Relaxed structures: BaGdCl5

One point defect at a time was put into BaGdCl5: Cl vacancy (site 1 of 3); Gd interstitial. The perfect cell has 28 atoms. Its lattice was held, and the atoms relaxed.

BaGdCl5 (C2/c), spin-polarized, relaxed in PBEsol:
{"group": "C2/c", "cell": {"a": 5.445, "b": 19.086, "c": 6.756, "beta": 93.13}, "sites": [["Ba", "4e", 0, 0.1724, 0.75], ["Cl", "4e", 0, 0.1276, 0.25], ["Cl", "8f", 0.0073, 0.3108, 0.4968], ["Cl", "8f", 0.2447, 0.4671, 0.0981], ["Gd", "4e", 0, 0.4228, 0.75]]}

BaGdCl5 (C2/c), spin-polarized, relaxed in r2SCAN:
{"group": "C2/c", "cell": {"a": 5.536, "b": 19.324, "c": 6.862, "beta": 93.09}, "sites": [["Ba", "4e", 0, 0.1722, 0.25], ["Cl", "4e", 0, 0.1275, 0.75], ["Cl", "8f", 0.0071, 0.3114, 0.9976], ["Cl", "8f", 0.2434, 0.4675, 0.5978], ["Gd", "4e", 0, 0.423, 0.25]]}

A neutral Cl vacancy (site 1 of 3) in BaGdCl5 (C2/c), 28-atom cell, spin-polarized, relaxed in PBEsol:
27
Lattice="5.0792 0 6.7435 -5.8099 0 6.7497 2.7223 -9.5432 -0.0015" pbc="T T T"
Cl 2.637 -7.065 1.597
Ba -0.132 -3.319 1.825
Cl 1.162 -0.646 2.674
Cl -0.187 -5.883 3.424
Cl 2.888 -3.443 3.416
Cl 1.184 -8.833 4.012
Ba 2.498 -6.179 4.987
Cl -0.273 -2.572 5.049
Gd -2.801 -1.406 5.032
Gd 2.236 -1.369 5.094
Cl -1.659 -9.026 6.067
Cl 3.677 -8.816 6.108
Cl -0.3 -5.976 6.67
Cl 5.08 -5.873 6.73
Cl 2.387 -3.609 6.745
Cl -3.395 -3.502 6.707
Cl 3.648 -0.678 7.339
Cl -1.717 -0.685 7.454
Ba -0.414 -3.375 8.274
Gd -0.44 -8.112 8.427
Gd 4.967 -8.055 8.439
Cl 2.269 -7.098 8.563
Cl 0.872 -0.725 9.522
Cl -0.579 -5.938 10.136
Cl 2.129 -3.656 10.137
Cl 0.739 -9.008 10.813
Ba 2.048 -6.322 11.836

A neutral Cl vacancy (site 1 of 3) in BaGdCl5 (C2/c), 28-atom cell, spin-polarized, relaxed in r2SCAN:
27
Lattice="5.1672 0 6.8508 -5.905 0 6.8528 2.768 -9.6622 -0.0005" pbc="T T T"
Cl 2.681 -7.154 1.621
Ba -0.145 -3.355 1.845
Cl 1.188 -0.649 2.718
Cl -0.181 -5.956 3.471
Cl 2.959 -3.47 3.484
Cl 1.196 -8.946 4.073
Ba 2.54 -6.258 5.066
Cl -0.276 -2.596 5.127
Gd -2.842 -1.423 5.111
Gd 2.271 -1.384 5.172
Cl -1.676 -9.15 6.161
Cl 3.751 -8.929 6.204
Cl -0.306 -6.059 6.782
Cl 5.164 -5.953 6.839
Cl 2.42 -3.647 6.848
Cl -3.465 -3.528 6.805
Cl 3.701 -0.679 7.446
Cl -1.746 -0.686 7.564
Ba -0.414 -3.415 8.413
Gd -0.442 -8.217 8.558
Gd 5.051 -8.153 8.573
Cl 2.313 -7.19 8.699
Cl 0.902 -0.731 9.677
Cl -0.585 -6.031 10.294
Cl 2.171 -3.7 10.303
Cl 0.752 -9.138 10.978
Ba 2.087 -6.407 12.022

A neutral Gd interstitial in BaGdCl5 (C2/c), 28-atom cell, spin-polarized, relaxed in PBEsol:
29
Lattice="5.0792 0 6.7435 -5.8099 0 6.7497 2.7223 -9.5432 -0.0015" pbc="T T T"
Ba -0.072 -3.476 1.652
Cl 2.67 -7.208 1.959
Gd 3.183 -9.459 3.4
Cl -0.185 -5.808 3.434
Cl 2.647 -3.494 3.452
Cl 0.855 -8.61 4.352
Cl -0.034 -2.192 4.746
Ba 2.519 -6.003 5.144
Gd -3.216 -1.369 5.344
Gd 2.625 -1.531 5.435
Cl -1.944 -8.597 5.887
Cl 3.917 -8.762 5.995
Cl -0.319 -5.669 6.619
Cl 5.274 -5.938 6.689
Cl -2.951 -3.701 6.818
Cl 2.256 -3.677 7.012
Cl -1.427 -0.451 7.194
Cl 3.583 -0.702 7.982
Gd -0.332 -7.923 8.086
Cl -4.179 -1.09 8.142
Cl 2.296 -6.919 8.42
Gd 4.881 -7.987 8.519
Ba -0.488 -3.144 8.615
Cl 0.701 -0.479 9.66
Cl -0.548 -5.859 10.066
Cl 2.25 -3.356 10.191
Cl 0.2 -9.149 10.441
Ba 2.07 -6.023 11.598
Cl -0.637 -2.542 12.044
